Relaxed structures: AuSn

Films of AuSn with (110) faces were cut to different thicknesses. Each has the bulk's composition, and bare surfaces. The in-plane lattice was held at the bulk's, and all atoms relaxed.

AuSn (P4/mmm), relaxed in r2SCAN (VASP):
{"group": "P4/mmm", "cell": {"a": 3.569, "c": 3.43}, "sites": [["Au", "1a", 0, 0, 0], ["Sn", "1d", 0.5, 0.5, 0.5]]}

The (110) surface of AuSn (P4/mmm), 4.9 Å film, relaxed in r2SCAN (VASP):
4
Lattice="3.4298 0 0 0 5.0474 0 0 0 15.4351" pbc="T T F"
Sn 1.715 0 6.305
Au 0 2.524 6.783
Au 0 0 8.652
Sn 1.715 2.524 9.13

The (110) surface of AuSn (P4/mmm), 4.9 Å film, relaxed in PBEsol (GPAW):
4
Lattice="3.4078 0 0 0 4.9873 0 0 0 15.4351" pbc="T T F"
Sn 1.704 0 6.323
Au 0 2.494 6.76
Au 0 0 8.675
Sn 1.704 2.494 9.112

The (110) surface of AuSn (P4/mmm), 9.7 Å film, relaxed in r2SCAN (VASP):
8
Lattice="3.4298 0 0 0 5.0474 0 0 0 20.3052" pbc="T T F"
Sn 1.715 0 6.465
Au 0 2.524 6.542
Au 0 0 8.887
Sn 1.715 2.524 8.954
Sn 1.715 0 11.351
Au 0 2.524 11.418
Au 0 0 13.763
Sn 1.715 2.524 13.84

The (110) surface of AuSn (P4/mmm), 9.7 Å film, relaxed in PBEsol (GPAW):
8
Lattice="3.4078 0 0 0 4.9873 0 0 0 20.3052" pbc="T T F"
Sn 1.704 0 6.483
Au 0 2.494 6.566
Au 0 0 8.897
Sn 1.704 2.494 8.962
Sn 1.704 0 11.344
Au 0 2.494 11.409
Au 0 0 13.739
Sn 1.704 2.494 13.823

The (110) surface of AuSn (P4/mmm), 14.6 Å film, relaxed in r2SCAN (VASP):
12
Lattice="3.4298 0 0 0 5.0474 0 0 0 25.1754" pbc="T T F"
Sn 1.715 0 6.323
Au 0 2.524 6.462
Au 0 0 8.708
Sn 1.715 2.524 8.908
Au 0 2.524 11.314
Sn 1.715 0 11.379
Sn 1.715 2.524 13.796
Au 0 0 13.861
Sn 1.715 0 16.267
Au 0 2.524 16.467
Au 0 0 18.713
Sn 1.715 2.524 18.852

The (110) surface of AuSn (P4/mmm), 14.6 Å film, relaxed in PBEsol (GPAW):
12
Lattice="3.4078 0 0 0 4.9873 0 0 0 25.1754" pbc="T T F"
Sn 1.704 0 6.384
Au 0 2.494 6.524
Au 0 0 8.782
Sn 1.704 2.494 8.935
Au 0 2.494 11.338
Sn 1.704 0 11.374
Au 0 0 13.838
Sn 1.704 2.494 13.801
Sn 1.704 0 16.24
Au 0 2.494 16.393
Au 0 0 18.651
Sn 1.704 2.494 18.791

The (110) surface of AuSn (P4/mmm), 19.5 Å film, relaxed in r2SCAN (VASP):
16
Lattice="3.4298 0 0 0 5.0474 0 0 0 30.0455" pbc="T T F"
Sn 1.715 0 6.123
Au 0 2.524 6.48
Au 0 0 8.478
Sn 1.715 2.524 8.88
Sn 1.715 0 11.181
Au 0 2.524 11.326
Au 0 0 13.623
Sn 1.715 2.524 13.86
Sn 1.715 0 16.185
Au 0 2.524 16.423
Au 0 0 18.72
Sn 1.715 2.524 18.865
Sn 1.715 0 21.166
Au 0 2.524 21.567
Au 0 0 23.566
Sn 1.715 2.524 23.922

The (110) surface of AuSn (P4/mmm), 19.5 Å film, relaxed in PBEsol (GPAW):
16
Lattice="3.4078 0 0 0 4.9873 0 0 0 30.0455" pbc="T T F"
Sn 1.704 0 6.222
Au 0 2.494 6.548
Au 0 0 8.591
Sn 1.704 2.494 8.931
Sn 1.704 0 11.204
Au 0 2.494 11.381
Au 0 0 13.633
Sn 1.704 2.494 13.868
Sn 1.704 0 16.177
Au 0 2.494 16.412
Au 0 0 18.664
Sn 1.704 2.494 18.842
Sn 1.704 0 21.115
Au 0 2.494 21.455
Au 0 0 23.497
Sn 1.704 2.494 23.824
